Relaxed structures: YIr

In YIr, a fraction x of the Ir atoms was replaced by Ag. Every composition used one cell of 6 atoms with 3 of these sites, and the atoms and the lattice relaxed.

Y3AgIr2 (P-3m1), relaxed in LDA (GPAW):
{"group": "P-3m1", "cell": {"a": 4.802, "c": 5.922}, "sites": [["Ag", "1a", 0, 0, 0], ["Ir", "2d", "1/3", "2/3", 0.6734], ["Y", "1b", 0, 0, 0.5], ["Y", "2d", "1/3", "2/3", 0.178]]}

YAg (R-3m), relaxed in PBEsol (VASP):
{"group": "R-3m", "cell": {"a": 5.064, "c": 6.205}, "sites": [["Ag", "3a", 0, 0, 0], ["Y", "3b", 0, 0, 0.5]]}

YAg (started in R-3m), relaxed in LDA (GPAW):
{"group": "Pm-3m", "cell": {"a": 3.536}, "sites": [["Ag", "1a", 0, 0, 0], ["Y", "1b", 0.5, 0.5, 0.5]]}
